Relaxed structures: AgLi2LaP2

A uniaxial stress strained AgLi2LaP2 along [0001]. Positive strain is tensile. Indices refer to the conventional cell of the ordered crystal (P-3m1). The atoms and the rest of the lattice relaxed, so that the only stress is the imposed one.

AgLi2LaP2 (P-3m1), relaxed in r2SCAN+SOC (our DFT code):
{"group": "P-3m1", "cell": {"a": 4.28, "c": 6.891}, "sites": [["Ag", "1a", 0, 0, 0], ["La", "1b", 0, 0, 0.5], ["Li", "2d", "1/3", "2/3", 0.1393], ["P", "2d", "1/3", "2/3", 0.7566]]}

AgLi2LaP2 (P-3m1), relaxed in PBEsol+D3(BJ) (SIESTA):
{"group": "P-3m1", "cell": {"a": 4.165, "c": 6.691}, "sites": [["Ag", "1a", 0, 0, 0], ["La", "1b", 0, 0, 0.5], ["Li", "2d", "1/3", "2/3", 0.1441], ["P", "2d", "1/3", "2/3", 0.759]]}

AgLi2LaP2 (P-3m1), -3% uniaxial strain along [0001], relaxed in HSE06 (our DFT code):
{"group": "P-3m1", "cell": {"a": 4.297, "c": 6.672}, "sites": [["Ag", "1a", 0, 0, 0], ["La", "1b", 0, 0, 0.5], ["Li", "2d", "1/3", "2/3", 0.1413], ["P", "2d", "1/3", "2/3", 0.7556]]}

AgLi2LaP2 (P-3m1), -3% uniaxial strain along [0001], relaxed in PBEsol (our DFT code):
{"group": "P-3m1", "cell": {"a": 4.251, "c": 6.567}, "sites": [["Ag", "1a", 0, 0, 0], ["La", "1b", 0, 0, 0.5], ["Li", "2d", "1/3", "2/3", 0.144], ["P", "2d", "1/3", "2/3", 0.7565]]}

AgLi2LaP2 (P-3m1), -3% uniaxial strain along [0001], relaxed in r2SCAN (our DFT code):
{"group": "P-3m1", "cell": {"a": 4.31, "c": 6.686}, "sites": [["Ag", "1a", 0, 0, 0], ["La", "1b", 0, 0, 0.5], ["Li", "2d", "1/3", "2/3", 0.1398], ["P", "2d", "1/3", "2/3", 0.7559]]}

AgLi2LaP2 (P-3m1), -3% uniaxial strain along [0001], relaxed in LDA (VASP):
{"group": "P-3m1", "cell": {"a": 4.207, "c": 6.51}, "sites": [["Ag", "1a", 0, 0, 0], ["La", "1b", 0, 0, 0.5], ["Li", "2d", "1/3", "2/3", 0.1435], ["P", "2d", "1/3", "2/3", 0.7582]]}

AgLi2LaP2 (P-3m1), -3% uniaxial strain along [0001], relaxed in r2SCAN+SOC (our DFT code):
{"group": "P-3m1", "cell": {"a": 4.309, "c": 6.684}, "sites": [["Ag", "1a", 0, 0, 0], ["La", "1b", 0, 0, 0.5], ["Li", "2d", "1/3", "2/3", 0.1398], ["P", "2d", "1/3", "2/3", 0.7559]]}

AgLi2LaP2 (P-3m1), -3% uniaxial strain along [0001], relaxed in PBEsol+D3(BJ) (SIESTA):
{"group": "P-3m1", "cell": {"a": 4.193, "c": 6.491}, "sites": [["Ag", "1a", 0, 0, 0], ["La", "1b", 0, 0, 0.5], ["Li", "2d", "1/3", "2/3", 0.1459], ["P", "2d", "1/3", "2/3", 0.758]]}

AgLi2LaP2 (P-3m1), -1.5% uniaxial strain along [0001], relaxed in HSE06 (our DFT code):
{"group": "P-3m1", "cell": {"a": 4.283, "c": 6.775}, "sites": [["Ag", "1a", 0, 0, 0], ["La", "1b", 0, 0, 0.5], ["Li", "2d", "1/3", "2/3", 0.1409], ["P", "2d", "1/3", "2/3", 0.7559]]}

AgLi2LaP2 (P-3m1), -1.5% uniaxial strain along [0001], relaxed in PBEsol (our DFT code):
{"group": "P-3m1", "cell": {"a": 4.235, "c": 6.668}, "sites": [["Ag", "1a", 0, 0, 0], ["La", "1b", 0, 0, 0.5], ["Li", "2d", "1/3", "2/3", 0.1432], ["P", "2d", "1/3", "2/3", 0.7571]]}

AgLi2LaP2 (P-3m1), -1.5% uniaxial strain along [0001], relaxed in r2SCAN (our DFT code):
{"group": "P-3m1", "cell": {"a": 4.295, "c": 6.789}, "sites": [["Ag", "1a", 0, 0, 0], ["La", "1b", 0, 0, 0.5], ["Li", "2d", "1/3", "2/3", 0.1393], ["P", "2d", "1/3", "2/3", 0.7563]]}

AgLi2LaP2 (P-3m1), -1.5% uniaxial strain along [0001], relaxed in LDA (VASP):
{"group": "P-3m1", "cell": {"a": 4.191, "c": 6.61}, "sites": [["Ag", "1a", 0, 0, 0], ["La", "1b", 0, 0, 0.5], ["Li", "2d", "1/3", "2/3", 0.1427], ["P", "2d", "1/3", "2/3", 0.7588]]}

AgLi2LaP2 (P-3m1), -1.5% uniaxial strain along [0001], relaxed in r2SCAN+SOC (our DFT code):
{"group": "P-3m1", "cell": {"a": 4.294, "c": 6.788}, "sites": [["Ag", "1a", 0, 0, 0], ["La", "1b", 0, 0, 0.5], ["Li", "2d", "1/3", "2/3", 0.1393], ["P", "2d", "1/3", "2/3", 0.7564]]}

AgLi2LaP2 (P-3m1), -1.5% uniaxial strain along [0001], relaxed in PBEsol+D3(BJ) (SIESTA):
{"group": "P-3m1", "cell": {"a": 4.179, "c": 6.591}, "sites": [["Ag", "1a", 0, 0, 0], ["La", "1b", 0, 0, 0.5], ["Li", "2d", "1/3", "2/3", 0.1447], ["P", "2d", "1/3", "2/3", 0.7586]]}

AgLi2LaP2 (P-3m1), +1.5% uniaxial strain along [0001], relaxed in HSE06 (our DFT code):
{"group": "P-3m1", "cell": {"a": 4.257, "c": 6.982}, "sites": [["Ag", "1a", 0, 0, 0], ["La", "1b", 0, 0, 0.5], ["Li", "2d", "1/3", "2/3", 0.1415], ["P", "2d", "1/3", "2/3", 0.756]]}

AgLi2LaP2 (P-3m1), +1.5% uniaxial strain along [0001], relaxed in PBEsol (our DFT code):
{"group": "P-3m1", "cell": {"a": 4.208, "c": 6.871}, "sites": [["Ag", "1a", 0, 0, 0], ["La", "1b", 0, 0, 0.5], ["Li", "2d", "1/3", "2/3", 0.1426], ["P", "2d", "1/3", "2/3", 0.7576]]}

AgLi2LaP2 (P-3m1), +1.5% uniaxial strain along [0001], relaxed in r2SCAN (our DFT code):
{"group": "P-3m1", "cell": {"a": 4.268, "c": 6.996}, "sites": [["Ag", "1a", 0, 0, 0], ["La", "1b", 0, 0, 0.5], ["Li", "2d", "1/3", "2/3", 0.1397], ["P", "2d", "1/3", "2/3", 0.7566]]}

AgLi2LaP2 (P-3m1), +1.5% uniaxial strain along [0001], relaxed in LDA (VASP):
{"group": "P-3m1", "cell": {"a": 4.163, "c": 6.812}, "sites": [["Ag", "1a", 0, 0, 0], ["La", "1b", 0, 0, 0.5], ["Li", "2d", "1/3", "2/3", 0.1417], ["P", "2d", "1/3", "2/3", 0.7595]]}

AgLi2LaP2 (P-3m1), +1.5% uniaxial strain along [0001], relaxed in r2SCAN+SOC (our DFT code):
{"group": "P-3m1", "cell": {"a": 4.267, "c": 6.995}, "sites": [["Ag", "1a", 0, 0, 0], ["La", "1b", 0, 0, 0.5], ["Li", "2d", "1/3", "2/3", 0.1396], ["P", "2d", "1/3", "2/3", 0.7567]]}

AgLi2LaP2 (P-3m1), +1.5% uniaxial strain along [0001], relaxed in PBEsol+D3(BJ) (SIESTA):
{"group": "P-3m1", "cell": {"a": 4.152, "c": 6.792}, "sites": [["Ag", "1a", 0, 0, 0], ["La", "1b", 0, 0, 0.5], ["Li", "2d", "1/3", "2/3", 0.1437], ["P", "2d", "1/3", "2/3", 0.7592]]}

AgLi2LaP2 (P-3m1), +3% uniaxial strain along [0001], relaxed in HSE06 (our DFT code):
{"group": "P-3m1", "cell": {"a": 4.245, "c": 7.085}, "sites": [["Ag", "1a", 0, 0, 0], ["La", "1b", 0, 0, 0.5], ["Li", "2d", "1/3", "2/3", 0.1426], ["P", "2d", "1/3", "2/3", 0.7557]]}

AgLi2LaP2 (P-3m1), +3% uniaxial strain along [0001], relaxed in PBEsol (our DFT code):
{"group": "P-3m1", "cell": {"a": 4.195, "c": 6.973}, "sites": [["Ag", "1a", 0, 0, 0], ["La", "1b", 0, 0, 0.5], ["Li", "2d", "1/3", "2/3", 0.1428], ["P", "2d", "1/3", "2/3", 0.7576]]}

AgLi2LaP2 (P-3m1), +3% uniaxial strain along [0001], relaxed in r2SCAN (our DFT code):
{"group": "P-3m1", "cell": {"a": 4.255, "c": 7.099}, "sites": [["Ag", "1a", 0, 0, 0], ["La", "1b", 0, 0, 0.5], ["Li", "2d", "1/3", "2/3", 0.1405], ["P", "2d", "1/3", "2/3", 0.7564]]}

AgLi2LaP2 (P-3m1), +3% uniaxial strain along [0001], relaxed in LDA (VASP):
{"group": "P-3m1", "cell": {"a": 4.15, "c": 6.912}, "sites": [["Ag", "1a", 0, 0, 0], ["La", "1b", 0, 0, 0.5], ["Li", "2d", "1/3", "2/3", 0.1418], ["P", "2d", "1/3", "2/3", 0.7595]]}

AgLi2LaP2 (P-3m1), +3% uniaxial strain along [0001], relaxed in r2SCAN+SOC (our DFT code):
{"group": "P-3m1", "cell": {"a": 4.255, "c": 7.098}, "sites": [["Ag", "1a", 0, 0, 0], ["La", "1b", 0, 0, 0.5], ["Li", "2d", "1/3", "2/3", 0.1405], ["P", "2d", "1/3", "2/3", 0.7565]]}

AgLi2LaP2 (P-3m1), +3% uniaxial strain along [0001], relaxed in PBEsol+D3(BJ) (SIESTA):
{"group": "P-3m1", "cell": {"a": 4.14, "c": 6.893}, "sites": [["Ag", "1a", 0, 0, 0], ["La", "1b", 0, 0, 0.5], ["Li", "2d", "1/3", "2/3", 0.1437], ["P", "2d", "1/3", "2/3", 0.7592]]}

AgLi2LaP2 (P-3m1), +3% uniaxial strain along [0001], other dimensions held, relaxed in HSE06 (our DFT code):
{"group": "P-3m1", "cell": {"a": 4.27, "c": 7.085}, "sites": [["Ag", "1a", 0, 0, 0], ["La", "1b", 0, 0, 0.5], ["Li", "2d", "1/3", "2/3", 0.1421], ["P", "2d", "1/3", "2/3", 0.7552]]}

AgLi2LaP2 (P-3m1), +3% uniaxial strain along [0001], other dimensions held, relaxed in PBEsol (our DFT code):
{"group": "P-3m1", "cell": {"a": 4.221, "c": 6.973}, "sites": [["Ag", "1a", 0, 0, 0], ["La", "1b", 0, 0, 0.5], ["Li", "2d", "1/3", "2/3", 0.1422], ["P", "2d", "1/3", "2/3", 0.757]]}

AgLi2LaP2 (P-3m1), +3% uniaxial strain along [0001], other dimensions held, relaxed in r2SCAN (our DFT code):
{"group": "P-3m1", "cell": {"a": 4.281, "c": 7.099}, "sites": [["Ag", "1a", 0, 0, 0], ["La", "1b", 0, 0, 0.5], ["Li", "2d", "1/3", "2/3", 0.14], ["P", "2d", "1/3", "2/3", 0.7559]]}

AgLi2LaP2 (P-3m1), +3% uniaxial strain along [0001], other dimensions held, relaxed in LDA (VASP):
{"group": "P-3m1", "cell": {"a": 4.177, "c": 6.912}, "sites": [["Ag", "1a", 0, 0, 0], ["La", "1b", 0, 0, 0.5], ["Li", "2d", "1/3", "2/3", 0.1412], ["P", "2d", "1/3", "2/3", 0.7589]]}

AgLi2LaP2 (P-3m1), +3% uniaxial strain along [0001], other dimensions held, relaxed in r2SCAN+SOC (our DFT code):
{"group": "P-3m1", "cell": {"a": 4.28, "c": 7.098}, "sites": [["Ag", "1a", 0, 0, 0], ["La", "1b", 0, 0, 0.5], ["Li", "2d", "1/3", "2/3", 0.14], ["P", "2d", "1/3", "2/3", 0.7559]]}

AgLi2LaP2 (P-3m1), +3% uniaxial strain along [0001], other dimensions held, relaxed in PBEsol+D3(BJ) (SIESTA):
{"group": "P-3m1", "cell": {"a": 4.166, "c": 6.893}, "sites": [["Ag", "1a", 0, 0, 0], ["La", "1b", 0, 0, 0.5], ["Li", "2d", "1/3", "2/3", 0.1432], ["P", "2d", "1/3", "2/3", 0.7587]]}
